Relaxed structures: Tl6TeO6

Films of Tl6TeO6 with (0001) faces were cut to different thicknesses. Each has the bulk's composition, and bare surfaces. The in-plane lattice was held at the bulk's, and all atoms relaxed.

Tl6TeO6 (R-3), relaxed in PBE (VASP):
{"group": "R-3", "cell": {"a": 9.723, "c": 11.204}, "sites": [["O", "18f", 0.0564, 0.8659, 0.9027], ["Te", "3a", 0, 0, 0], ["Tl", "18f", 0.0514, 0.8123, 0.6869]]}

The (0001) surface of Tl6TeO6 (R-3), 3.7 Å film, relaxed in PBE (VASP):
13
Lattice="9.7229 0 0 -4.8615 8.4203 0 0 0 15.1812" pbc="T T F"
Tl 2.706 0.997 6.075
Tl 7.507 1.845 6.075
Tl 4.372 5.579 6.075
O 5.15 1.186 6.505
O 3.313 3.368 6.505
O 6.121 3.867 6.505
Te 4.861 2.807 7.591
O 3.602 1.746 8.676
O 6.41 2.246 8.676
O 4.573 4.428 8.676
Tl 5.351 0.035 9.106
Tl 2.216 3.769 9.106
Tl 7.017 4.617 9.106

The (0001) surface of Tl6TeO6 (R-3), 7.5 Å film, relaxed in PBE (VASP):
26
Lattice="9.7229 0 0 -4.8615 8.4203 0 0 0 18.9173" pbc="T T F"
O 5.551 1.331 7.135
O 3.239 2.948 7.135
O 5.795 4.141 7.135
Tl -1.49 4.052 7.606
Tl 2.097 5.105 7.606
Tl -0.608 7.684 7.606
Tl 7.574 0.669 8.048
Tl 1.654 1.527 8.048
Tl 5.357 6.225 8.048
Te 4.861 2.807 8.212
O 3.881 1.461 9.351
O 6.517 2.63 9.351
O 4.187 4.329 9.351
O 0.675 4.092 9.566
O -1.655 5.79 9.566
O 0.981 6.959 9.566
Te 0 5.614 10.705
Tl -0.496 2.196 10.87
Tl 3.208 6.893 10.87
Tl -2.712 7.752 10.87
Tl 5.469 0.736 11.311
Tl 2.764 3.316 11.311
Tl 6.351 4.369 11.311
O -0.933 4.279 11.782
O 1.622 5.473 11.782
O -0.689 7.089 11.782

The (0001) surface of Tl6TeO6 (R-3), 11.2 Å film, relaxed in PBE (VASP):
39
Lattice="9.7229 0 0 -4.8615 8.4203 0 0 0 22.6535" pbc="T T F"
Tl 3.873 0.395 5.483
Tl 7.444 3.157 5.483
Tl 3.267 4.869 5.483
O 5.884 1.579 6.293
O 3.287 2.535 6.293
O 5.413 4.306 6.293
Te 4.861 2.807 7.498
Tl 1.257 3.24 8.222
Tl -2.684 5.712 8.222
Tl 1.427 7.889 8.222
O 4.464 1.184 8.517
O 6.465 3.274 8.517
O 3.655 3.962 8.517
O 1.351 4.742 10.183
O -1.43 4.879 10.183
O 0.079 7.219 10.183
Tl 4.057 0.843 10.866
Tl 6.964 3.092 10.866
Tl 3.563 4.485 10.866
Te 0 5.614 11.327
Tl 0.804 1.964 11.788
Tl -3.563 6.742 11.788
Tl 2.759 8.135 11.788
O -0.079 4.008 12.47
O 1.43 6.348 12.47
O -1.351 6.485 12.47
O 0.397 1.623 14.137
O -3.655 7.265 14.137
O 3.257 7.953 14.137
Tl -1.427 3.338 14.431
Tl 2.684 5.515 14.431
Tl -1.257 7.987 14.431
Te 0 0 15.155
O 1.574 0.272 16.36
O 8.7 1.228 16.36
O 4.31 6.921 16.36
Tl 0.988 2.412 17.17
Tl -3.267 6.359 17.17
Tl 2.279 8.07 17.17
